Relaxed structures: Ta2GaC

In Ta2GaC, one Ga atom in 8 was replaced by Mn, Pt or Au. All runs used one cell of 32 atoms, in which the atoms and the lattice relaxed.

Mn substituting for Ga in Ta2GaC (P63/mmc), 1 in 8, spin-polarized, relaxed in r2SCAN:
{"group": "P-6m2", "cell": {"a": 6.2, "c": 13.668}, "sites": [["C", "2h", "1/3", "2/3", 0.2511], ["C", "6n", 0.3355, 0.1678, 0.251], ["Ga", "1f", "2/3", "1/3", 0.5], ["Ga", "3j", 0.0049, 0.5025, 0], ["Ga", "3k", 0.1655, 0.3309, 0.5], ["Mn", "1a", 0, 0, 0], ["Ta", "2g", 0, 0, 0.3409], ["Ta", "2i", "2/3", "1/3", 0.16], ["Ta", "6n", 0.1663, 0.3327, 0.1618], ["Ta", "6n", 0.5002, 0.0004, 0.3421]]}

Mn substituting for Ga in Ta2GaC (P63/mmc), 1 in 8, spin-polarized, relaxed in PBEsol:
{"group": "P-6m2", "cell": {"a": 6.178, "c": 13.533}, "sites": [["C", "2h", "1/3", "2/3", 0.2495], ["C", "6n", 0.3352, 0.1676, 0.2501], ["Ga", "1f", "2/3", "1/3", 0.5], ["Ga", "3j", 0.0009, 0.5005, 0], ["Ga", "3k", 0.1655, 0.331, 0.5], ["Mn", "1a", 0, 0, 0], ["Ta", "2g", 0, 0, 0.3398], ["Ta", "2i", "2/3", "1/3", 0.1601], ["Ta", "6n", 0.0001, 0.5001, 0.3411], ["Ta", "6n", 0.1656, 0.3311, 0.1601]]}

Mn substituting for Ga in Ta2GaC (P63/mmc), 1 in 8, spin-polarized, relaxed in HSE06:
{"group": "P-6m2", "cell": {"a": 6.191, "c": 13.724}, "sites": [["C", "2h", "1/3", "2/3", 0.252], ["C", "6n", 0.3352, 0.1676, 0.2516], ["Ga", "1f", "2/3", "1/3", 0.5], ["Ga", "3j", 0.0056, 0.5028, 0], ["Ga", "3k", 0.1657, 0.3314, 0.5], ["Mn", "1a", 0, 0, 0], ["Ta", "2g", 0, 0, 0.3408], ["Ta", "2i", "2/3", "1/3", 0.1611], ["Ta", "6n", 0.1669, 0.3338, 0.1635], ["Ta", "6n", 0.5003, 0.0007, 0.3417]]}

Pt substituting for Ga in Ta2GaC (P63/mmc), 1 in 8, relaxed in r2SCAN:
{"group": "P-6m2", "cell": {"a": 6.229, "c": 13.554}, "sites": [["C", "2h", "1/3", "2/3", 0.2497], ["C", "6n", 0.3347, 0.1673, 0.2505], ["Ga", "1f", "2/3", "1/3", 0.5], ["Ga", "3j", 0.5037, 0.0073, 0], ["Ga", "3k", 0.1638, 0.3276, 0.5], ["Pt", "1a", 0, 0, 0], ["Ta", "2g", 0, 0, 0.3394], ["Ta", "2i", "2/3", "1/3", 0.1623], ["Ta", "6n", 0.0006, 0.5003, 0.3418], ["Ta", "6n", 0.1663, 0.3325, 0.161]]}

Pt substituting for Ga in Ta2GaC (P63/mmc), 1 in 8, relaxed in PBEsol:
{"group": "P-6m2", "cell": {"a": 6.2, "c": 13.496}, "sites": [["C", "2h", "1/3", "2/3", 0.2499], ["C", "6n", 0.3346, 0.1673, 0.2505], ["Ga", "1f", "2/3", "1/3", 0.5], ["Ga", "3j", 0.5033, 0.0066, 0], ["Ga", "3k", 0.1643, 0.3285, 0.5], ["Pt", "1a", 0, 0, 0], ["Ta", "2g", 0, 0, 0.3394], ["Ta", "2i", "2/3", "1/3", 0.1622], ["Ta", "6n", 0.0005, 0.5003, 0.3413], ["Ta", "6n", 0.1662, 0.3323, 0.1611]]}

Pt substituting for Ga in Ta2GaC (P63/mmc), 1 in 8, relaxed in HSE06:
{"group": "P-6m2", "cell": {"a": 6.216, "c": 13.584}, "sites": [["C", "2h", "1/3", "2/3", 0.2496], ["C", "6n", 0.3347, 0.1674, 0.2504], ["Ga", "1f", "2/3", "1/3", 0.5], ["Ga", "3j", 0.5036, 0.0072, 0], ["Ga", "3k", 0.1638, 0.3275, 0.5], ["Pt", "1a", 0, 0, 0], ["Ta", "2g", 0, 0, 0.3384], ["Ta", "2i", "2/3", "1/3", 0.163], ["Ta", "6n", 0.0005, 0.5002, 0.3409], ["Ta", "6n", 0.1663, 0.3326, 0.1617]]}

Au substituting for Ga in Ta2GaC (P63/mmc), 1 in 8, relaxed in r2SCAN:
{"group": "P-6m2", "cell": {"a": 6.231, "c": 13.606}, "sites": [["Au", "1a", 0, 0, 0], ["C", "2h", "1/3", "2/3", 0.2513], ["C", "6n", 0.3347, 0.1674, 0.2515], ["Ga", "1f", "2/3", "1/3", 0.5], ["Ga", "3j", 0.0012, 0.5006, 0], ["Ga", "3k", 0.1648, 0.3297, 0.5], ["Ta", "2g", 0, 0, 0.3409], ["Ta", "2i", "2/3", "1/3", 0.1617], ["Ta", "6n", 0.1668, 0.3336, 0.1631], ["Ta", "6n", 0.5001, 0.0001, 0.3422]]}

Au substituting for Ga in Ta2GaC (P63/mmc), 1 in 8, relaxed in PBEsol:
{"group": "P-6m2", "cell": {"a": 6.203, "c": 13.543}, "sites": [["Au", "1a", 0, 0, 0], ["C", "2h", "1/3", "2/3", 0.2515], ["C", "6n", 0.3346, 0.1673, 0.2516], ["Ga", "1f", "2/3", "1/3", 0.5], ["Ga", "3j", 0.5, 0, 0], ["Ga", "3k", 0.1651, 0.3302, 0.5], ["Ta", "2g", 0, 0, 0.3408], ["Ta", "2i", "2/3", "1/3", 0.162], ["Ta", "6n", 0.1668, 0.3335, 0.1632], ["Ta", "6n", 0.5001, 0.0001, 0.342]]}

Au substituting for Ga in Ta2GaC (P63/mmc), 1 in 8, relaxed in HSE06:
{"group": "P-6m2", "cell": {"a": 6.219, "c": 13.637}, "sites": [["Au", "1a", 0, 0, 0], ["C", "2h", "1/3", "2/3", 0.2513], ["C", "6n", 0.3346, 0.1673, 0.2516], ["Ga", "1f", "2/3", "1/3", 0.5], ["Ga", "3j", 0.0005, 0.5003, 0], ["Ga", "3k", 0.1648, 0.3297, 0.5], ["Ta", "2g", 0, 0, 0.3402], ["Ta", "2i", "2/3", "1/3", 0.1626], ["Ta", "6n", 0.1668, 0.3335, 0.1639], ["Ta", "6n", 0.5001, 0.0002, 0.3415]]}
